Relaxed structures: Zn3SSeTe

One point defect at a time was put into Zn3SSeTe: Zn vacancy (next to 4 Te); Zn vacancy (next to 3 S and 1 Se); Te interstitial. The perfect cell has 36 atoms. Its lattice was held, and the atoms relaxed.

Zn3SSeTe (P3m1), relaxed in PBE (VASP):
{"group": "P3m1", "cell": {"a": 4.094, "c": 20.131}, "sites": [["S", "1b", "1/3", "2/3", 0.7846], ["S", "1c", "2/3", "1/3", 0.6331], ["Se", "1b", "1/3", "2/3", 0.4747], ["Se", "1c", "2/3", "1/3", 0.9418], ["Te", "1b", "1/3", "2/3", 0.1148], ["Te", "1c", "2/3", "1/3", 0.299], ["Zn", "1b", "1/3", "2/3", 0.3518], ["Zn", "1b", "1/3", "2/3", 0.667], ["Zn", "1b", "1/3", "2/3", 0.9822], ["Zn", "1c", "2/3", "1/3", 0.1675], ["Zn", "1c", "2/3", "1/3", 0.5156], ["Zn", "1c", "2/3", "1/3", 0.8179]]}

A neutral Zn vacancy (next to 4 Te) in Zn3SSeTe (P3m1), 36-atom cell, spin-polarized, relaxed in PBE (VASP):
{"group": "P31m", "cell": {"a": 7.091, "c": 20.131}, "sites": [["S", "1a", 0, 0, 0.3665], ["S", "2b", "1/3", "2/3", 0.3671], ["S", "3c", 0, 0.3342, 0.2148], ["Se", "1a", 0, 0, 0.0587], ["Se", "2b", "1/3", "2/3", 0.0558], ["Se", "3c", 0, 0.3329, 0.5259], ["Te", "1a", 0, 0, 0.7114], ["Te", "2b", "1/3", "2/3", 0.7033], ["Te", "3c", 0, 0.2932, 0.8826], ["Zn", "1a", 0, 0, 0.1818], ["Zn", "1a", 0, 0, 0.4838], ["Zn", "2b", "1/3", "2/3", 0.1801], ["Zn", "2b", "1/3", "2/3", 0.4845], ["Zn", "2b", "1/3", "2/3", 0.8386], ["Zn", "3c", 0, 0.32, 0.6485], ["Zn", "3c", 0, 0.3317, 0.0148], ["Zn", "3c", 0, 0.334, 0.3322]]}

A neutral Zn vacancy (next to 3 S and 1 Se) in Zn3SSeTe (P3m1), 36-atom cell, spin-polarized, relaxed in PBE (VASP):
{"group": "P31m", "cell": {"a": 7.091, "c": 20.131}, "sites": [["S", "1a", 0, 0, 0.3629], ["S", "2b", "1/3", "2/3", 0.3671], ["S", "3c", 0, 0.3632, 0.2145], ["Se", "1a", 0, 0, 0.0687], ["Se", "2b", "1/3", "2/3", 0.0576], ["Se", "3c", 0, 0.3318, 0.5239], ["Te", "1a", 0, 0, 0.7005], ["Te", "2b", "1/3", "2/3", 0.7007], ["Te", "3c", 0, 0.3322, 0.8875], ["Zn", "1a", 0, 0, 0.478], ["Zn", "1a", 0, 0, 0.8326], ["Zn", "2b", "1/3", "2/3", 0.1848], ["Zn", "2b", "1/3", "2/3", 0.4817], ["Zn", "2b", "1/3", "2/3", 0.8334], ["Zn", "3c", 0, 0.3216, 0.0264], ["Zn", "3c", 0, 0.333, 0.6444], ["Zn", "3c", 0, 0.3374, 0.3282]]}

A neutral Te interstitial in Zn3SSeTe (P3m1), 36-atom cell, relaxed in PBE (VASP):
37
Lattice="6.141 3.5455 0 0 -7.091 0 0 0 -20.1314" pbc="T T T"
Te 2.005 -1.138 -17.883
Te 4.047 -4.684 -17.695
Te 6.091 -1.148 -17.71
Zn 1.999 -5.917 -16.724
Zn 0.003 -2.302 -16.747
Zn 4.004 -2.295 -16.721
Te 2.039 -5.869 -14.104
Te 0.022 -2.285 -14.129
Te 4.064 -2.286 -14.105
Zn 4.101 -4.668 -13.116
Zn 6.133 -1.105 -13.111
Zn 2.038 -1.118 -13.008
Se 4.144 -4.659 -10.663
Se 0.011 -4.632 -10.66
Se 2.073 -1.098 -10.562
Zn 2.069 -5.766 -9.875
Zn 0.017 -2.301 -9.78
Zn 4.151 -2.317 -9.841
S 2.078 -5.721 -7.542
S 4.165 -2.328 -7.503
S 0.05 -2.301 -7.425
Zn 2.103 -1.039 -7.036
Zn 4.144 -4.646 -6.793
Zn 0.036 -4.686 -6.723
Te 2.745 -0.585 -4.537
S 6.036 -1.48 -4.352
S 4.251 2.182 -4.404
S 1.823 -2.814 -4.271
Zn 4.277 -2.761 -3.467
Zn 5.816 0.758 -3.496
Zn 2.005 -5.386 -3.442
Se 4.054 -2.376 -1.062
Se 5.991 1.173 -1.064
Se 1.971 -5.825 -1.035
Zn 1.952 -1.177 -0.438
Zn 4.013 -4.703 -0.179
Zn 6.06 -1.152 -0.201
